Tetragonal AgZnAsO4 from first principles

The starting structure is a calculated one from the Alexandria database (agm005049821).

Structure relaxed by HSE06 in the program VASP. Also run on that structure: RPA@r2SCAN (VASP). Relaxed separately: r2SCAN (VASP).

Computing times, on virtual CPUs of a shared Intel Xeon server
Method | k-points | One run
HSE06 (VASP) | 3×3×3 | 5.2 min on 4 CPUs
r2SCAN (VASP) | 10×10×10 | 4.2 min on 8 CPUs
SCAN (VASP) | 10×10×10 | 13 min on 4 CPUs
OFR2 (VASP) | 10×10×10 | 2.3 min on 4 CPUs
Hartree-Fock (VASP) | 3×3×3 | 2.1 min on 16 CPUs
RPA@r2SCAN (VASP) | n/a | 53 min on 16 CPUs
One run is the wall time to compute the 7-atom cell from scratch, at fixed geometry with those k-points, plus any analysis of its bands, orbitals and charges, which differs between methods. Semilocal runs correct the energies, forces and stresses of HSE06 (VASP) and Hartree-Fock (VASP) for a coarse k-mesh, and a single run's time leaves them out. The RPA's time for a cell covers about twenty starts of its program, on the primitive cell and several k-meshes, which count as one run.

The RPA's numerical error is about 5 meV per atom in a crystal with a clear gap and 15 in one without, or at times three times that, so it doesn't resolve smaller differences. The HSE06 k-mesh is coarse, which can put its gap about 0.05 eV off.

The crystal is tetragonal (I-4). Its primitive cell in JSON:
{"lattice_angstrom": [[-2.5232, 2.5232, 4.1884], [2.5232, -2.5232, 4.1884], [2.5232, 2.5232, -4.1884]], "species": ["O", "O", "O", "O", "Zn", "As", "Ag"], "fractional": [[0.2276, 0.613, 0.0693], [0.387, 0.4563, 0.6145], [0.5437, 0.1583, 0.9307], [0.8417, 0.7724, 0.3855], [0.25, 0.75, 0.5], [0.5, 0.5, 0.0], [0.0, 0.0, 0.0]]}

Method | Band gap (eV) | Formation energy (eV/atom) | Volume per atom (Å³) | Harmonic-mean electron mass (m_e)
HSE06 | 2.81 | −1.185 | 15.24 | n/a
r2SCAN | 1.39 | −1.239 | 14.63 | 0.348
RPA@r2SCAN | n/a | −1.304 | n/a | n/a

In HSE06 the gap is indirect. Hartree-Fock typically makes a semiconductor's gap 5.9 eV too wide. Hartree-Fock in the program VASP disagrees on the band gap, giving 11.92 eV. Local-orbital PBEsol in the program SIESTA has no result, as it relaxes the parent to another structure.

At 0 K, the machine-learned potential SevenNet-0 finds no imaginary vibration in a supercell of 56 atoms.